Computed properties of Co3Ni3Ge2Si2 (Cm)

The starting structure is that of Co3Ge2 (P-6m2), with 1/2 of the Co replaced by Ni and 1/2 of the Ge replaced by Si in one ordered arrangement.

Method
The geometry is from r2SCAN (our DFT code, 500 eV cutoff) under symmetry constraints. Single-point runs followed with the hybrid HSE06 (our DFT code). Values from PBEsol (our DFT code) and the machine-learned potential PET-OMat-S follow a separate relaxation.

Computing times, on virtual CPUs of a shared AMD EPYC server
Method | k-points | One run
r2SCAN (our DFT code) | 9×9×9 | 3.4 min on 2 CPUs
r2SCAN (VASP) | 9×9×9 | not given
PBEsol (our DFT code) | 9×9×9 | 2.3 min on 2 CPUs
r2SCAN (our DFT code, second run) | 9×9×9 | 2.1 min on 2 CPUs
HSE06 (our DFT code) | 9×9×9 | 3.3 min on 16 CPUs
HSEsol (our DFT code) | 9×9×9 | 2.6 min on 16 CPUs
PET-OMat-S | n/a | under 1 s on 1 CPU
One run is the wall time to compute the 10-atom cell from scratch, at fixed geometry with those k-points, plus any analysis of its bands, orbitals and charges, which differs between methods.

The properties listed below are for a state with no moment on Co or Ni. HSE06 tends to make a metal's bands too wide and its moments too large, so a GGA is often nearer to measurement. The density of states is a broadened average over interpolated bands, and can be 20% or more from the value at the Fermi level itself.

Structure
The crystal is monoclinic, Cm (No. 8), with a = 11.697 Å, b = 3.796 Å, c = 6.595 Å, β = 124.2°. Its sites are Si 2a (0.9980, 0, 0.000), 2a (0.2759, 0, 0.942); Co 2a (0.3755, 0, 0.718), 2a (0.8733, 0, 0.199), 2a (0.2388, 0, 0.232); Ni 2a (0.1188, 0, 0.454), 2a (0.7442, 0, 0.749), 2a (0.6185, 0, 0.949); Ge 2a (0.4938, 0, 0.493), 2a (0.7634, 0, 0.430).

Stability
At 0 K, PET-OMat-S finds no imaginary vibration in a supercell of 80 atoms.

Properties
Method | Formation energy (eV/atom) | Volume per atom (Å³) | Bulk modulus (GPa) | Density of states at E_F (states/eV per atom)
r2SCAN | −0.177 | 12.11 | n/a | 0.73
HSE06 | n/a | n/a | n/a | 0.45
PBEsol | −0.348 | 12.04 | n/a | 0.76
PET-OMat-S | −0.276 | 12.48 | 182 | n/a

It has no band gap in r2SCAN, and the states at the Fermi level are mainly Co d and Ni d. It has none in HSE06 or HSEsol either.